Relaxed structures: Nb2PtSi2

In Nb2PtSi2, one Pt atom in 6 was replaced by Co or Au. All runs used one cell of 30 atoms, in which the atoms and the lattice relaxed.

Nb2PtSi2 (C2/m), relaxed in HSE06:
{"group": "C2/m", "cell": {"a": 10.14, "b": 3.733, "c": 9.3, "beta": 119.3}, "sites": [["Nb", "4i", 0.0292, 0, 0.1852], ["Nb", "4i", 0.1973, 0, 0.5996], ["Pt", "4i", 0.2041, 0.5, 0.8462], ["Si", "4i", 0.0343, 0.5, 0.3931], ["Si", "4i", 0.1324, 0.5, 0.0608]]}

Nb2PtSi2 (C2/m), relaxed in HSE12:
{"group": "C2/m", "cell": {"a": 10.142, "b": 3.722, "c": 9.296, "beta": 119.42}, "sites": [["Nb", "4i", 0.0298, 0, 0.1854], ["Nb", "4i", 0.1977, 0, 0.6], ["Pt", "4i", 0.204, 0.5, 0.8465], ["Si", "4i", 0.0341, 0.5, 0.3931], ["Si", "4i", 0.1322, 0.5, 0.0604]]}

Co substituting for Pt in Nb2PtSi2 (C2/m), 1 in 6, relaxed in r2SCAN:
30
Lattice="-5.0298 -5.6123 0.0034 -5.0298 5.6123 0.0034 4.4874 0 -8.1227" pbc="T T T"
Si 0.577 -3.815 -7.572
Si 0.498 0 -7.623
Si 0.577 3.815 -7.572
Co -3.273 0 -6.953
Pt 1.72 -1.868 -6.872
Pt 1.72 1.868 -6.872
Nb -1.147 -1.842 -6.633
Nb -6.083 0 -6.599
Nb -1.147 1.842 -6.633
Si -2.084 0 -5.012
Si -1.952 -3.74 -4.932
Nb -4.268 -1.806 -4.888
Nb 0.672 0 -4.866
Nb -4.268 1.806 -4.888
Si -1.952 3.74 -4.932
Nb -1.274 -1.847 -3.264
Nb -1.274 1.847 -3.264
Si -3.61 -3.73 -3.197
Nb -6.3 0 -3.242
Si -3.6 0 -3.164
Si -3.61 3.73 -3.197
Nb -4.478 -1.87 -1.495
Nb 0.572 0 -1.497
Nb -4.478 1.87 -1.495
Pt -7.31 -1.875 -1.229
Pt -2.268 0 -1.222
Pt -7.31 1.875 -1.229
Si -6.052 -3.741 -0.474
Si -6.052 3.741 -0.474
Si -6.134 0 -0.449

Co substituting for Pt in Nb2PtSi2 (C2/m), 1 in 6, relaxed in PBEsol:
30
Lattice="-4.9759 -5.6236 -0.0118 -4.9759 5.6236 -0.0118 4.4149 0 -8.0693" pbc="T T T"
Si 0.47 0 -7.575
Si 0.555 -3.827 -7.523
Si 0.555 3.827 -7.523
Co -3.267 0 -6.91
Pt 1.671 -1.873 -6.829
Pt 1.671 1.873 -6.829
Nb -1.174 -1.846 -6.611
Nb -6.059 0 -6.593
Nb -1.174 1.846 -6.611
Si -2.057 0 -4.99
Si -1.932 -3.748 -4.915
Nb -4.228 -1.809 -4.872
Nb -4.228 1.809 -4.872
Si -1.932 3.748 -4.915
Nb 0.669 0 -4.839
Nb -1.287 -1.851 -3.256
Nb -1.287 1.851 -3.256
Si -3.6 -3.735 -3.195
Nb -6.259 0 -3.246
Si -3.586 0 -3.157
Si -3.6 3.735 -3.195
Nb -4.413 -1.872 -1.492
Nb 0.586 0 -1.482
Nb -4.413 1.872 -1.492
Pt -7.224 -1.884 -1.259
Pt -7.224 1.884 -1.259
Pt -2.233 0 -1.227
Si -5.987 -3.748 -0.499
Si -6.08 0 -0.473
Si -5.987 3.748 -0.499

Co substituting for Pt in Nb2PtSi2 (C2/m), 1 in 6, relaxed in HSE06:
30
Lattice="-5.0154 -5.5838 0.0079 -5.0154 5.5838 0.0079 4.4819 0 -8.0995" pbc="T T T"
Si 0.5 0 -7.607
Si 0.598 -3.809 -7.547
Si 0.598 3.809 -7.547
Pt 1.724 -1.86 -6.852
Co -3.256 0 -6.911
Pt 1.724 1.86 -6.852
Nb -1.127 -1.839 -6.609
Nb -6.054 0 -6.567
Nb -1.127 1.839 -6.609
Si -2.072 0 -5.001
Si -1.94 -3.721 -4.913
Nb -4.264 -1.803 -4.867
Nb 0.67 0 -4.859
Nb -4.264 1.803 -4.867
Si -1.94 3.721 -4.913
Si -3.604 -3.711 -3.184
Nb -1.262 -1.833 -3.249
Nb -6.276 0 -3.216
Si -3.591 0 -3.153
Nb -1.262 1.833 -3.249
Si -3.604 3.711 -3.184
Nb -4.47 -1.858 -1.486
Nb 0.571 0 -1.495
Nb -4.47 1.858 -1.486
Pt -7.287 -1.875 -1.229
Pt -2.261 0 -1.218
Pt -7.287 1.875 -1.229
Si -6.029 -3.725 -0.463
Si -6.029 3.725 -0.463
Si -6.14 0 -0.427

Co substituting for Pt in Nb2PtSi2 (C2/m), 1 in 6, relaxed in HSE12:
30
Lattice="-5.0179 -5.5663 0.0128 -5.0179 5.5663 0.0128 4.4919 0 -8.0932" pbc="T T T"
Si 0.502 0 -7.6
Si 0.608 -3.799 -7.541
Si 0.608 3.799 -7.541
Co -3.251 0 -6.899
Pt 1.735 -1.853 -6.849
Pt 1.735 1.853 -6.849
Nb -1.114 -1.839 -6.598
Nb -1.114 1.839 -6.598
Nb -6.044 0 -6.548
Si -2.073 0 -4.999
Si -1.94 -3.711 -4.904
Nb -4.265 -1.801 -4.858
Nb 0.668 0 -4.857
Nb -4.265 1.801 -4.858
Si -1.94 3.711 -4.904
Si -3.602 -3.701 -3.177
Nb -1.258 -1.826 -3.242
Nb -6.267 0 -3.202
Nb -1.258 1.826 -3.242
Si -3.602 3.701 -3.177
Si -3.582 0 -3.147
Nb -4.478 -1.85 -1.482
Nb 0.567 0 -1.495
Nb -4.478 1.85 -1.482
Pt -7.292 -1.871 -1.22
Pt -2.264 0 -1.207
Pt -7.292 1.871 -1.22
Si -6.027 -3.713 -0.453
Si -6.027 3.713 -0.453
Si -6.148 0 -0.412

Au substituting for Pt in Nb2PtSi2 (C2/m), 1 in 6, relaxed in r2SCAN:
30
Lattice="-5.0902 -5.6303 -0.0011 -5.0902 5.6303 -0.0011 4.5333 0 -8.1518" pbc="T T T"
Si 0.475 -3.735 -7.671
Si 0.535 0 -7.662
Si 0.475 3.735 -7.671
Pt 1.755 -1.89 -6.904
Pt 1.755 1.89 -6.904
Au -3.339 0 -6.829
Nb -6.207 0 -6.662
Nb -1.103 -1.858 -6.643
Nb -1.103 1.858 -6.643
Si -2.002 -3.757 -4.96
Si -2.002 3.757 -4.96
Nb -4.393 -1.913 -4.87
Si -1.922 0 -4.889
Nb 0.746 0 -4.885
Nb -4.393 1.913 -4.87
Nb -1.254 -1.916 -3.268
Nb -6.369 0 -3.281
Nb -1.254 1.916 -3.268
Si -3.636 -3.764 -3.196
Si -3.669 0 -3.22
Si -3.636 3.764 -3.196
Nb -4.54 -1.885 -1.517
Nb 0.533 0 -1.521
Nb -4.54 1.885 -1.517
Pt -2.316 0 -1.286
Pt -7.407 -1.858 -1.231
Pt -7.407 1.858 -1.231
Si -6.184 -3.752 -0.513
Si -6.121 0 -0.528
Si -6.184 3.752 -0.513

Au substituting for Pt in Nb2PtSi2 (C2/m), 1 in 6, relaxed in PBEsol:
30
Lattice="-5.0286 -5.6519 -0.0228 -5.0286 5.6519 -0.0228 4.4437 0 -8.0879" pbc="T T T"
Si 0.439 -3.751 -7.61
Si 0.5 0 -7.604
Si 0.439 3.751 -7.61
Pt 1.691 -1.897 -6.85
Au -3.343 0 -6.802
Pt 1.691 1.897 -6.85
Nb -6.19 0 -6.662
Nb -1.145 -1.863 -6.622
Nb -1.145 1.863 -6.622
Si -1.98 -3.771 -4.943
Nb -4.341 -1.919 -4.855
Si -1.911 0 -4.873
Nb -4.341 1.919 -4.855
Si -1.98 3.771 -4.943
Nb 0.73 0 -4.849
Nb -1.272 -1.922 -3.262
Nb -6.325 0 -3.297
Nb -1.272 1.922 -3.262
Si -3.623 -3.779 -3.193
Si -3.656 0 -3.215
Si -3.623 3.779 -3.193
Nb -4.462 -1.895 -1.517
Nb 0.547 0 -1.499
Nb -4.462 1.895 -1.517
Pt -7.309 -1.865 -1.265
Pt -2.279 0 -1.298
Pt -7.309 1.865 -1.265
Si -6.113 -3.766 -0.551
Si -6.049 0 -0.566
Si -6.113 3.766 -0.551

Au substituting for Pt in Nb2PtSi2 (C2/m), 1 in 6, relaxed in HSE06:
30
Lattice="-5.0777 -5.6087 0.0044 -5.0777 5.6087 0.0044 4.531 0 -8.126" pbc="T T T"
Si 0.48 -3.716 -7.642
Si 0.545 0 -7.632
Si 0.48 3.716 -7.642
Pt 1.76 -1.883 -6.88
Pt 1.76 1.883 -6.88
Au -3.323 0 -6.81
Nb -1.09 -1.85 -6.614
Nb -6.182 0 -6.63
Nb -1.09 1.85 -6.614
Si -1.987 -3.743 -4.937
Nb -4.379 -1.902 -4.852
Si -1.913 0 -4.869
Nb 0.745 0 -4.869
Nb -4.379 1.902 -4.852
Si -1.987 3.743 -4.937
Nb -1.244 -1.906 -3.251
Nb -6.346 0 -3.258
Nb -1.244 1.906 -3.251
Si -3.628 -3.748 -3.18
Si -3.659 0 -3.203
Si -3.628 3.748 -3.18
Nb -4.53 -1.876 -1.509
Nb 0.531 0 -1.517
Nb -4.53 1.876 -1.509
Pt -2.308 0 -1.276
Pt -7.39 -1.849 -1.216
Pt -7.39 1.849 -1.216
Si -6.17 -3.736 -0.505
Si -6.102 0 -0.521
Si -6.17 3.736 -0.505

Au substituting for Pt in Nb2PtSi2 (C2/m), 1 in 6, relaxed in HSE12:
30
Lattice="-5.0824 -5.5918 0.0107 -5.0824 5.5918 0.0107 4.5453 0 -8.1171" pbc="T T T"
Si 0.488 -3.706 -7.631
Si 0.553 0 -7.62
Si 0.488 3.706 -7.631
Pt 1.775 -1.878 -6.874
Pt 1.775 1.878 -6.874
Au -3.31 0 -6.799
Nb -1.076 -1.845 -6.597
Nb -6.172 0 -6.607
Nb -1.076 1.845 -6.597
Si -1.985 -3.733 -4.925
Si -1.91 0 -4.855
Nb 0.748 0 -4.866
Si -1.985 3.733 -4.925
Nb -4.38 -1.896 -4.842
Nb -4.38 1.896 -4.842
Si -3.625 -3.737 -3.171
Nb -1.238 -1.903 -3.239
Nb -6.345 0 -3.241
Si -3.657 0 -3.193
Nb -1.238 1.903 -3.239
Si -3.625 3.737 -3.171
Nb -4.539 -1.873 -1.504
Nb 0.527 0 -1.519
Nb -4.539 1.873 -1.504
Pt -2.315 0 -1.267
Pt -7.399 -1.843 -1.199
Pt -7.399 1.843 -1.199
Si -6.173 -3.726 -0.494
Si -6.103 0 -0.511
Si -6.173 3.726 -0.494
